Relaxed structures: Ir2ZnSi2

One point defect at a time was put into Ir2ZnSi2: Si vacancy; Ir vacancy. The perfect cell has 30 atoms. Its lattice was held, and the atoms relaxed.

Ir2ZnSi2 (P-3m1), relaxed in PBE (VASP):
{"group": "P-3m1", "cell": {"a": 4.001, "c": 5.493}, "sites": [["Ir", "2d", "1/3", "2/3", 0.2098], ["Si", "2d", "1/3", "2/3", 0.6438], ["Zn", "1a", 0, 0, 0]]}

A neutral Si vacancy in Ir2ZnSi2 (P-3m1), 30-atom cell, relaxed in PBE (VASP):
{"group": "P31m", "cell": {"a": 6.93, "c": 10.987}, "sites": [["Ir", "1a", 0, 0, 0.3849], ["Ir", "1a", 0, 0, 0.8154], ["Ir", "2b", "1/3", "2/3", 0.4001], ["Ir", "2b", "1/3", "2/3", 0.915], ["Ir", "3c", 0, 0.3501, 0.6195], ["Ir", "3c", 0, 0.4048, 0.0936], ["Si", "1a", 0, 0, 0.6025], ["Si", "2b", "1/3", "2/3", 0.1877], ["Si", "2b", "1/3", "2/3", 0.6969], ["Si", "3c", 0, 0.3302, 0.3098], ["Si", "3c", 0, 0.3483, 0.8412], ["Zn", "3c", 0, 0.6665, 0.4991], ["Zn", "3c", 0, 0.7599, 0.0101]]}

A neutral Ir vacancy in Ir2ZnSi2 (P-3m1), 30-atom cell, relaxed in PBE (VASP):
{"group": "P31m", "cell": {"a": 6.93, "c": 10.987}, "sites": [["Ir", "1a", 0, 0, 0.607], ["Ir", "2b", "1/3", "2/3", 0.0846], ["Ir", "2b", "1/3", "2/3", 0.6049], ["Ir", "3c", 0, 0.6568, 0.8983], ["Ir", "3c", 0, 0.662, 0.3794], ["Si", "1a", 0, 0, 0.3421], ["Si", "1a", 0, 0, 0.8294], ["Si", "2b", "1/3", "2/3", 0.3105], ["Si", "2b", "1/3", "2/3", 0.8242], ["Si", "3c", 0, 0.6328, 0.1655], ["Si", "3c", 0, 0.6662, 0.6811], ["Zn", "3c", 0, 0.257, 0.0355], ["Zn", "3c", 0, 0.3331, 0.4968]]}
